Relaxed structures: TaAu3

In TaAu3, every Ta atom was replaced by Ti or Nb. Each began in the structure of TaAu3, and the atoms and the lattice relaxed within its symmetry.

TaAu3 (P4/mmm), relaxed in r2SCAN (VASP):
{"group": "P4/mmm", "cell": {"a": 2.934, "c": 8.119}, "sites": [["Au", "1b", 0, 0, 0.5], ["Au", "2h", 0.5, 0.5, 0.2425], ["Ta", "1a", 0, 0, 0]]}

TaAu3 (P4/mmm), relaxed in PBEsol (VASP):
{"group": "P4/mmm", "cell": {"a": 2.908, "c": 8.037}, "sites": [["Au", "1b", 0, 0, 0.5], ["Au", "2h", 0.5, 0.5, 0.2437], ["Ta", "1a", 0, 0, 0]]}

TaAu3 (P4/mmm), relaxed in vdW-DF3-opt2 (Quantum ESPRESSO):
{"group": "P4/mmm", "cell": {"a": 2.93, "c": 8.092}, "sites": [["Au", "1b", 0, 0, 0.5], ["Au", "2h", 0.5, 0.5, 0.2427], ["Ta", "1a", 0, 0, 0]]}

TaAu3 (P4/mmm), relaxed in LDA (SIESTA):
{"group": "P4/mmm", "cell": {"a": 2.896, "c": 7.973}, "sites": [["Au", "1b", 0, 0, 0.5], ["Au", "2h", 0.5, 0.5, 0.243], ["Ta", "1a", 0, 0, 0]]}

TiAu3 (P4/mmm), relaxed in PBEsol (VASP):
{"group": "P4/mmm", "cell": {"a": 2.909, "c": 7.859}, "sites": [["Au", "1b", 0, 0, 0.5], ["Au", "2h", 0.5, 0.5, 0.2374], ["Ti", "1a", 0, 0, 0]]}

TiAu3 (P4/mmm), relaxed in vdW-DF3-opt2 (Quantum ESPRESSO):
{"group": "P4/mmm", "cell": {"a": 2.94, "c": 7.892}, "sites": [["Au", "1b", 0, 0, 0.5], ["Au", "2h", 0.5, 0.5, 0.2359], ["Ti", "1a", 0, 0, 0]]}

TiAu3 (P4/mmm), relaxed in LDA (SIESTA):
{"group": "P4/mmm", "cell": {"a": 2.943, "c": 7.589}, "sites": [["Au", "1b", 0, 0, 0.5], ["Au", "2h", 0.5, 0.5, 0.2355], ["Ti", "1a", 0, 0, 0]]}

NbAu3 (P4/mmm), relaxed in vdW-DF3-opt2 (Quantum ESPRESSO):
{"group": "P4/mmm", "cell": {"a": 2.913, "c": 8.191}, "sites": [["Au", "1b", 0, 0, 0.5], ["Au", "2h", 0.5, 0.5, 0.2439], ["Nb", "1a", 0, 0, 0]]}

NbAu3 (P4/mmm), relaxed in LDA (SIESTA):
{"group": "P4/mmm", "cell": {"a": 2.884, "c": 8.055}, "sites": [["Au", "1b", 0, 0, 0.5], ["Au", "2h", 0.5, 0.5, 0.2445], ["Nb", "1a", 0, 0, 0]]}
